Relaxed structures: ZrTa4C5

One point defect at a time was put into ZrTa4C5: C vacancy (site 2 of 3); Zr-on-Ta antisite (site 2 of 2). The perfect cell has 40 atoms. Its lattice was held, and the atoms relaxed.

A neutral C vacancy (site 2 of 3) in ZrTa4C5 (R-3m), 40-atom cell, relaxed in r2SCAN:
{"group": "R3m", "cell": {"a": 6.371, "c": 39.067}, "sites": [["C", "3a", 0, 0, 0.1007], ["C", "3a", 0, 0, 0.2982], ["C", "3a", 0, 0, 0.4998], ["C", "3a", 0, 0, 0.8987], ["C", "9b", 0.0002, 0.5001, 0.5], ["C", "9b", 0.1668, 0.3337, 0.2321], ["C", "9b", 0.1668, 0.3337, 0.6304], ["C", "9b", 0.1672, 0.3343, 0.4343], ["C", "9b", 0.1672, 0.3344, 0.0362], ["Ta", "3a", 0, 0, 0.1991], ["Ta", "3a", 0, 0, 0.4007], ["Ta", "3a", 0, 0, 0.5987], ["Ta", "3a", 0, 0, 0.8006], ["Ta", "9b", 0.0004, 0.5002, 0.1997], ["Ta", "9b", 0.0012, 0.5006, 0.5985], ["Ta", "9b", 0.168, 0.3361, 0.1334], ["Ta", "9b", 0.172, 0.3439, 0.7362], ["Zr", "3a", 0, 0, 0.0006], ["Zr", "9b", 0.0046, 0.5023, 0.9993]]}

A neutral C vacancy (site 2 of 3) in ZrTa4C5 (R-3m), 40-atom cell, relaxed in PBEsol:
{"group": "R3m", "cell": {"a": 6.335, "c": 38.839}, "sites": [["C", "3a", 0, 0, 0.1006], ["C", "3a", 0, 0, 0.2984], ["C", "3a", 0, 0, 0.4998], ["C", "3a", 0, 0, 0.8988], ["C", "9b", 0.0002, 0.5001, 0.5], ["C", "9b", 0.1667, 0.3334, 0.6306], ["C", "9b", 0.1668, 0.3336, 0.2321], ["C", "9b", 0.1671, 0.3342, 0.036], ["C", "9b", 0.1671, 0.3343, 0.4342], ["Ta", "3a", 0, 0, 0.1992], ["Ta", "3a", 0, 0, 0.4007], ["Ta", "3a", 0, 0, 0.5987], ["Ta", "3a", 0, 0, 0.8004], ["Ta", "9b", 0.0002, 0.5001, 0.1997], ["Ta", "9b", 0.001, 0.5005, 0.5986], ["Ta", "9b", 0.1678, 0.3355, 0.1335], ["Ta", "9b", 0.1718, 0.3437, 0.7361], ["Zr", "3a", 0, 0, 0.0005], ["Zr", "9b", 0.0048, 0.5024, 0.9993]]}

A neutral Zr-on-Ta antisite (site 2 of 2) in ZrTa4C5 (R-3m), 40-atom cell, relaxed in r2SCAN:
{"group": "R3m", "cell": {"a": 6.371, "c": 39.067}, "sites": [["C", "3a", 0, 0, 0.1013], ["C", "3a", 0, 0, 0.2968], ["C", "3a", 0, 0, 0.5002], ["C", "3a", 0, 0, 0.7028], ["C", "3a", 0, 0, 0.8988], ["C", "9b", 0.0009, 0.5004, 0.2969], ["C", "9b", 0.0075, 0.5037, 0.7021], ["C", "9b", 0.1668, 0.3335, 0.2321], ["C", "9b", 0.167, 0.3339, 0.8336], ["C", "9b", 0.1698, 0.3395, 0.4354], ["Ta", "3a", 0, 0, 0.1995], ["Ta", "3a", 0, 0, 0.5984], ["Ta", "3a", 0, 0, 0.8012], ["Ta", "9b", 0, 0.5, 0.5981], ["Ta", "9b", 0.0021, 0.501, 0.8009], ["Ta", "9b", 0.1672, 0.3345, 0.533], ["Ta", "9b", 0.1673, 0.3346, 0.7348], ["Zr", "3a", 0, 0, 0.4019], ["Zr", "3a", 0, 0, 0.9991], ["Zr", "9b", 0.1668, 0.3337, 0.3331]]}

A neutral Zr-on-Ta antisite (site 2 of 2) in ZrTa4C5 (R-3m), 40-atom cell, relaxed in PBEsol:
{"group": "R3m", "cell": {"a": 6.335, "c": 38.839}, "sites": [["C", "3a", 0, 0, 0.0002], ["C", "3a", 0, 0, 0.2027], ["C", "3a", 0, 0, 0.3989], ["C", "3a", 0, 0, 0.6013], ["C", "3a", 0, 0, 0.797], ["C", "9b", 0.0007, 0.5003, 0.797], ["C", "9b", 0.0072, 0.5036, 0.202], ["C", "9b", 0.1667, 0.3334, 0.7322], ["C", "9b", 0.1669, 0.3339, 0.3336], ["C", "9b", 0.1696, 0.3392, 0.9353], ["Ta", "3a", 0, 0, 0.0984], ["Ta", "3a", 0, 0, 0.3012], ["Ta", "3a", 0, 0, 0.6995], ["Ta", "9b", 0.0014, 0.5007, 0.3008], ["Ta", "9b", 0.1667, 0.3335, 0.4315], ["Ta", "9b", 0.1669, 0.3338, 0.033], ["Ta", "9b", 0.1671, 0.3342, 0.2348], ["Zr", "3a", 0, 0, 0.4991], ["Zr", "3a", 0, 0, 0.9018], ["Zr", "9b", 0.1668, 0.3337, 0.8331]]}
